Relaxed structures: B3Al2As5

The amount of Ge in B3Al2As5 was varied, by putting it in place of one B atom (site 2 of 2) in cells of 30 and 20 atoms. In each cell the atoms and the lattice relaxed.

B3Al2As5 (C2), relaxed in SCAN (GPAW):
{"group": "C2", "cell": {"a": 11.313, "b": 5.164, "c": 8.037, "beta": 133.77}, "sites": [["Al", "4c", 0.1974, 0, 0.6032], ["As", "2b", 0, 0.6814, 0.5], ["As", "4c", 0.0699, 0.253, 0.262], ["As", "4c", 0.1889, 0.7785, 0.0719], ["B", "2a", 0, 0.0065, 0], ["B", "4c", 0.1105, 0.4996, 0.8163]]}

B3Al2As5 (C2), relaxed in PBE+D3(BJ) (CP2K):
{"group": "C2", "cell": {"a": 11.302, "b": 5.166, "c": 8.032, "beta": 133.71}, "sites": [["Al", "4c", 0.1968, 0.0005, 0.6029], ["As", "2b", 0, 0.6801, 0.5], ["As", "4c", 0.07, 0.2532, 0.2618], ["As", "4c", 0.1887, 0.7787, 0.0714], ["B", "2a", 0, 0.0055, 0], ["B", "4c", 0.1106, 0.4998, 0.8169]]}

Ge substituting for B (site 2 of 2) in B3Al2As5 (C2), 11.1% Ge, relaxed in PBE (GPAW):
30
Lattice="-5.908 -0.004 -5.6549 6.0424 0.0003 -5.7894 0.0643 -7.8862 -5.7246" pbc="T T T"
Ge -0.949 -7.848 -13.711
As 0.838 -6.247 -13.098
As -1.413 -3.951 -12.148
B 0.155 -5.164 -11.4
As 1.704 -3.919 -10.758
As -4.281 -6.558 -10.694
Al 3.731 -5.244 -10.34
Al -2.271 -2.618 -10.271
Al -2.301 -7.875 -10.147
As -0.223 -1.286 -9.879
As -0.376 -6.409 -9.722
B -4.705 -5.217 -9.078
B 1.248 -2.653 -9.144
As 2.813 -6.832 -8.705
As -2.838 -4.288 -8.579
As 3.088 -1.704 -8.571
B 4.98 -2.643 -8.092
B -0.993 -5.264 -8.032
As 0.498 -3.787 -7.481
Al 2.424 -5.213 -6.924
Al -3.581 -2.658 -6.913
Al 2.517 -0.024 -6.894
As -1.446 -6.577 -6.411
As -1.579 -1.488 -6.174
B 0.123 -7.843 -5.787
B 0.069 -2.663 -5.686
As 1.574 -1.315 -5.051
As -0.362 -3.83 -3.939
B 1.005 -0.009 -3.484
As 0.442 -1.159 -1.804

Ge substituting for B (site 2 of 2) in B3Al2As5 (C2), 11.1% Ge, relaxed in SCAN (GPAW):
30
Lattice="-5.8508 -0.0045 -5.6165 5.9779 0.0006 -5.7438 0.0601 -7.8136 -5.6828" pbc="T T T"
Ge -0.948 -7.778 -13.616
As 0.811 -6.199 -13.008
As -1.413 -3.916 -12.058
B 0.142 -5.12 -11.317
As 1.682 -3.887 -10.679
As -4.242 -6.502 -10.619
Al 3.689 -5.197 -10.265
Al -2.251 -2.601 -10.198
Al -2.28 -7.804 -10.085
As -0.235 -1.275 -9.801
As -0.379 -6.355 -9.649
B 1.232 -2.629 -9.075
B -4.665 -5.169 -9.015
As 2.793 -6.761 -8.635
As -2.818 -4.24 -8.513
As 3.052 -1.675 -8.511
B -0.988 -5.214 -7.972
B 4.922 -2.617 -8.029
As 0.496 -3.755 -7.424
Al 2.394 -5.17 -6.866
Al -3.546 -2.635 -6.854
Al 2.482 -0.022 -6.844
As -1.443 -6.517 -6.363
As -1.564 -1.466 -6.14
B 0.112 -7.772 -5.745
B 0.069 -2.634 -5.645
As 1.567 -1.302 -5.015
As -0.366 -3.794 -3.914
B 1.006 -0.01 -3.454
As 0.443 -1.152 -1.788

Ge substituting for B (site 2 of 2) in B3Al2As5 (C2), 11.1% Ge, relaxed in PBE+D3(BJ) (CP2K):
30
Lattice="-5.8563 -0.0043 -5.6094 5.9852 0.0005 -5.7384 0.0612 -7.8182 -5.6765" pbc="T T T"
Ge -0.946 -7.778 -13.592
As 0.83 -6.197 -12.986
As -1.41 -3.918 -12.045
B 0.146 -5.123 -11.303
As 1.686 -3.884 -10.67
As -4.242 -6.503 -10.609
Al 3.692 -5.195 -10.254
Al -2.254 -2.595 -10.186
Al -2.285 -7.806 -10.061
As -0.229 -1.277 -9.794
As -0.38 -6.356 -9.642
B 1.232 -2.629 -9.064
B -4.666 -5.173 -9.005
As 2.786 -6.767 -8.633
As -2.815 -4.247 -8.508
As 3.056 -1.686 -8.496
B -0.987 -5.218 -7.964
B 4.933 -2.618 -8.021
As 0.492 -3.758 -7.418
Al 2.399 -5.168 -6.866
Al -3.552 -2.635 -6.858
Al 2.494 -0.024 -6.833
As -1.438 -6.52 -6.354
As -1.572 -1.475 -6.12
B 0.119 -7.779 -5.738
B 0.067 -2.645 -5.639
As 1.562 -1.305 -5.01
As -0.362 -3.8 -3.907
B 0.994 -0.009 -3.456
As 0.44 -1.15 -1.788

Ge substituting for B (site 2 of 2) in B3Al2As5 (C2), 16.7% Ge, relaxed in PBE (GPAW):
20
Lattice="-0.0505 -2.6359 5.7539 6.0233 2.6363 -0.0495 -0.0684 7.9506 5.7735" pbc="T T T"
As 1.529 1.322 0.709
B 0.984 2.715 2.265
As 2.729 3.748 2.797
Ge 4.873 2.659 3.43
As 0.629 1.686 4.086
Al 2.339 -0.048 4.551
Al 2.311 5.352 4.568
As 4.392 6.637 4.997
As 4.364 1.091 5.262
B -0.039 2.78 5.787
B 0.003 7.892 5.77
As 1.526 4.009 6.45
Al 3.54 2.693 6.903
Al 3.533 7.943 6.912
As 5.632 9.215 7.338
As 5.456 4.16 7.438
B 1.098 5.252 8.087
As 2.936 6.262 8.62
B 4.825 5.314 9.138
As 0.347 4.133 9.734

Ge substituting for B (site 2 of 2) in B3Al2As5 (C2), 16.7% Ge, relaxed in SCAN (GPAW):
20
Lattice="-0.0462 -2.6061 5.7045 5.9698 2.6153 -0.041 -0.0485 7.8607 5.7238" pbc="T T T"
As 1.522 1.305 0.7
B 0.987 2.683 2.245
As 2.722 3.704 2.777
Ge 4.834 2.643 3.41
As 0.629 1.659 4.046
Al 2.325 -0.04 4.518
Al 2.309 5.287 4.536
As 4.36 6.567 4.961
As 4.326 1.093 5.212
B -0.028 2.748 5.735
B 0.018 7.807 5.721
As 1.531 3.962 6.397
Al 3.524 2.665 6.852
Al 3.521 7.859 6.857
As 5.587 9.126 7.289
As 5.416 4.118 7.38
B 1.107 5.198 8.022
As 2.926 6.205 8.55
B 4.794 5.263 9.066
As 0.369 4.081 9.655

Ge substituting for B (site 2 of 2) in B3Al2As5 (C2), 16.7% Ge, relaxed in PBE+D3(BJ) (CP2K):
20
Lattice="-0.0504 -2.6086 5.6963 5.9738 2.6157 -0.0463 -0.0579 7.8714 5.7171" pbc="T T T"
As 1.521 1.308 0.697
B 0.977 2.687 2.236
As 2.715 3.711 2.77
Ge 4.834 2.643 3.407
As 0.632 1.668 4.044
Al 2.323 -0.045 4.5
Al 2.304 5.301 4.526
As 4.358 6.575 4.952
As 4.322 1.083 5.214
B -0.037 2.75 5.73
B 0.014 7.811 5.714
As 1.522 3.97 6.386
Al 3.516 2.675 6.839
Al 3.51 7.873 6.848
As 5.585 9.13 7.273
As 5.413 4.124 7.364
B 1.098 5.204 8.012
As 2.921 6.204 8.533
B 4.793 5.269 9.049
As 0.354 4.089 9.64
